Relaxed structures: Y6PtTe3S2

In Y6PtTe3S2, one Te atom in 12 (site 1 of 2) was replaced by Se or Br. All runs used one cell of 48 atoms, in which the atoms and the lattice relaxed.

Y6PtTe3S2 (C2/m), relaxed in HSE06:
{"group": "C2/m", "cell": {"a": 7.183, "b": 12.448, "c": 7.384, "beta": 109.04}, "sites": [["Pt", "2a", 0, 0, 0], ["S", "4g", 0, 0.334, 0], ["Te", "2d", 0, 0.5, 0.5], ["Te", "4h", 0, 0.1724, 0.5], ["Y", "4i", 0.248, 0.5, 0.2166], ["Y", "8j", 0.2316, 0.1615, 0.2131]]}

Se substituting for Te (site 1 of 2) in Y6PtTe3S2 (C2/m), 1 in 12, relaxed in r2SCAN:
{"group": "C2/m", "cell": {"a": 18.391, "b": 12.468, "c": 14.12, "beta": 129.59}, "sites": [["Pt", "4i", 0.125, 0, 0.3736], ["Pt", "4i", 0.1268, 0.5, 0.8755], ["S", "8j", 0.1243, 0.3324, 0.3728], ["S", "8j", 0.1245, 0.166, 0.8757], ["Se", "2a", 0, 0, 0], ["Te", "2d", 0, 0.5, 0.5], ["Te", "4g", 0, 0.3282, 0], ["Te", "4h", 0, 0.1716, 0.5], ["Te", "4i", 0.2498, 0, 0.7497], ["Te", "8j", 0.2497, 0.3282, 0.7499], ["Y", "4i", 0.0552, 0, 0.6978], ["Y", "4i", 0.0553, 0.5, 0.1974], ["Y", "4i", 0.1899, 0, 0.0516], ["Y", "4i", 0.1941, 0.5, 0.5519], ["Y", "8j", 0.0606, 0.1566, 0.1986], ["Y", "8j", 0.0621, 0.3377, 0.7059], ["Y", "8j", 0.1875, 0.1617, 0.5433], ["Y", "8j", 0.1886, 0.3385, 0.0448]]}

Se substituting for Te (site 1 of 2) in Y6PtTe3S2 (C2/m), 1 in 12, relaxed in PBEsol:
{"group": "C2/m", "cell": {"a": 18.081, "b": 12.249, "c": 13.873, "beta": 129.55}, "sites": [["Pt", "4i", 0.1253, 0, 0.3745], ["Pt", "4i", 0.1277, 0.5, 0.8759], ["S", "8j", 0.1239, 0.332, 0.3719], ["S", "8j", 0.1244, 0.1659, 0.8755], ["Se", "2a", 0, 0, 0], ["Te", "2d", 0, 0.5, 0.5], ["Te", "4g", 0, 0.3307, 0], ["Te", "4h", 0, 0.169, 0.5], ["Te", "4i", 0.2499, 0.5, 0.2501], ["Te", "8j", 0.2493, 0.331, 0.7494], ["Y", "4i", 0.0586, 0.5, 0.2005], ["Y", "4i", 0.0595, 0, 0.7016], ["Y", "4i", 0.1838, 0, 0.0473], ["Y", "4i", 0.1895, 0.5, 0.5471], ["Y", "8j", 0.059, 0.1605, 0.1964], ["Y", "8j", 0.0603, 0.3334, 0.7035], ["Y", "8j", 0.1896, 0.1663, 0.5463], ["Y", "8j", 0.1905, 0.334, 0.0474]]}

Se substituting for Te (site 1 of 2) in Y6PtTe3S2 (C2/m), 1 in 12, relaxed in HSE06:
{"group": "C2/m", "cell": {"a": 18.35, "b": 12.435, "c": 14.092, "beta": 129.66}, "sites": [["Pt", "4i", 0.125, 0, 0.3735], ["Pt", "4i", 0.1267, 0.5, 0.8752], ["S", "8j", 0.1244, 0.3326, 0.3729], ["S", "8j", 0.1245, 0.1659, 0.8759], ["Se", "2a", 0, 0, 0], ["Te", "2d", 0, 0.5, 0.5], ["Te", "4g", 0, 0.3279, 0], ["Te", "4h", 0, 0.1721, 0.5], ["Te", "4i", 0.2497, 0, 0.7498], ["Te", "8j", 0.2495, 0.3274, 0.7499], ["Y", "4i", 0.0549, 0, 0.6976], ["Y", "4i", 0.0556, 0.5, 0.1977], ["Y", "4i", 0.1899, 0, 0.0519], ["Y", "4i", 0.1944, 0.5, 0.5524], ["Y", "8j", 0.0609, 0.1563, 0.1989], ["Y", "8j", 0.0621, 0.3376, 0.706], ["Y", "8j", 0.1874, 0.1614, 0.543], ["Y", "8j", 0.1885, 0.3387, 0.0444]]}

Br substituting for Te (site 1 of 2) in Y6PtTe3S2 (C2/m), 1 in 12, relaxed in r2SCAN:
{"group": "C2/m", "cell": {"a": 18.458, "b": 12.44, "c": 14.233, "beta": 129.8}, "sites": [["Br", "2a", 0, 0, 0], ["Pt", "4i", 0.1245, 0, 0.3736], ["Pt", "4i", 0.1252, 0.5, 0.8753], ["S", "8j", 0.1246, 0.1658, 0.8752], ["S", "8j", 0.125, 0.3337, 0.375], ["Te", "2d", 0, 0.5, 0.5], ["Te", "4g", 0, 0.3257, 0], ["Te", "4h", 0, 0.1722, 0.5], ["Te", "4i", 0.2498, 0.5, 0.2496], ["Te", "8j", 0.2481, 0.1707, 0.248], ["Y", "4i", 0.0548, 0, 0.6969], ["Y", "4i", 0.055, 0.5, 0.1967], ["Y", "4i", 0.1953, 0.5, 0.5533], ["Y", "4i", 0.1967, 0, 0.0522], ["Y", "8j", 0.0626, 0.3388, 0.7057], ["Y", "8j", 0.063, 0.1635, 0.2087], ["Y", "8j", 0.1874, 0.3383, 0.0442], ["Y", "8j", 0.1878, 0.1611, 0.5446]]}

Br substituting for Te (site 1 of 2) in Y6PtTe3S2 (C2/m), 1 in 12, relaxed in PBEsol:
{"group": "C2/m", "cell": {"a": 18.136, "b": 12.235, "c": 13.967, "beta": 129.85}, "sites": [["Br", "2a", 0, 0, 0], ["Pt", "4i", 0.1245, 0, 0.3737], ["Pt", "4i", 0.1262, 0.5, 0.8756], ["S", "8j", 0.1247, 0.1659, 0.875], ["S", "8j", 0.1247, 0.3339, 0.3746], ["Te", "2d", 0, 0.5, 0.5], ["Te", "4g", 0, 0.3288, 0], ["Te", "4h", 0, 0.1694, 0.5], ["Te", "4i", 0.2496, 0.5, 0.2496], ["Te", "8j", 0.2483, 0.168, 0.2485], ["Y", "4i", 0.0588, 0.5, 0.2001], ["Y", "4i", 0.0593, 0, 0.7009], ["Y", "4i", 0.1903, 0, 0.0473], ["Y", "4i", 0.1904, 0.5, 0.5484], ["Y", "8j", 0.0607, 0.1676, 0.2054], ["Y", "8j", 0.0609, 0.3341, 0.7031], ["Y", "8j", 0.1897, 0.166, 0.5473], ["Y", "8j", 0.1898, 0.3338, 0.0471]]}

Br substituting for Te (site 1 of 2) in Y6PtTe3S2 (C2/m), 1 in 12, relaxed in HSE06:
{"group": "C2/m", "cell": {"a": 18.424, "b": 12.402, "c": 14.232, "beta": 129.86}, "sites": [["Br", "2a", 0, 0, 0], ["Pt", "4i", 0.1245, 0, 0.3736], ["Pt", "4i", 0.125, 0.5, 0.8751], ["S", "8j", 0.1246, 0.1658, 0.8752], ["S", "8j", 0.125, 0.3338, 0.3751], ["Te", "2d", 0, 0.5, 0.5], ["Te", "4g", 0, 0.3251, 0], ["Te", "4h", 0, 0.1729, 0.5], ["Te", "4i", 0.2498, 0.5, 0.2496], ["Te", "8j", 0.2481, 0.1714, 0.248], ["Y", "4i", 0.0543, 0, 0.6964], ["Y", "4i", 0.0546, 0.5, 0.1965], ["Y", "4i", 0.1959, 0.5, 0.554], ["Y", "4i", 0.1973, 0, 0.0528], ["Y", "8j", 0.0628, 0.3394, 0.706], ["Y", "8j", 0.0633, 0.1629, 0.2092], ["Y", "8j", 0.1871, 0.339, 0.0438], ["Y", "8j", 0.1875, 0.1605, 0.5442]]}
